In3NPSb (P3m1)

This crystal was built from In3NPAs (P3m1; itself made from InP by substitution) by replacing As by Sb.

How was it computed?
Structure relaxed by PBE in the program Quantum ESPRESSO. Relaxed separately: the machine-learned potential PET-OMat-S.

Computing times, on virtual CPUs of a shared server
Method | k-points | One run
PBE (Quantum ESPRESSO) | 11×11×4 | 85 s on 6 CPUs
r2SCAN (VASP) | 11×11×4 | not given
HSE06 (VASP) | 6×6×2 | not given
PET-OMat-S | n/a | under 1 s on 1 CPU
One run is the wall time to compute the 6-atom cell from scratch, at fixed geometry with those k-points, plus any analysis of its bands, orbitals and charges, which differs between methods.

The density of states is a broadened average over interpolated bands, and can be 20% or more from the value at the Fermi level itself. The formation energy's elemental references include orthorhombic P.

Where are the atoms?
The crystal is trigonal (P3m1). Its primitive cell in POSCAR format:
In3NPSb
1.0
0 3.5531 2.0514
0 -3.5531 2.0514
10.5214 0 0
N P Sb In
1 1 1 3
Direct
0.6667 0.3333 0.4053
0.3333 0.6667 0.1076
0 0 0.7488
0 0 0.0221
0.6667 0.3333 0.6094
0.3333 0.6667 0.3567

What does the calculation predict?
Method | Formation energy (eV/atom) | Volume per atom (Å³) | Bulk modulus (GPa) | Density of states within 0.4 eV of E_F (states/eV per atom)
PBE | 0.150 | 25.56 | n/a | 0.21
PET-OMat-S | 0.128 | 25.54 | 53 | n/a

It has no band gap in PBE.

What is known of its stability?
At 0 K, PET-OMat-S finds no imaginary vibration in a supercell of 24 atoms. In PBE it is unstable against its elements.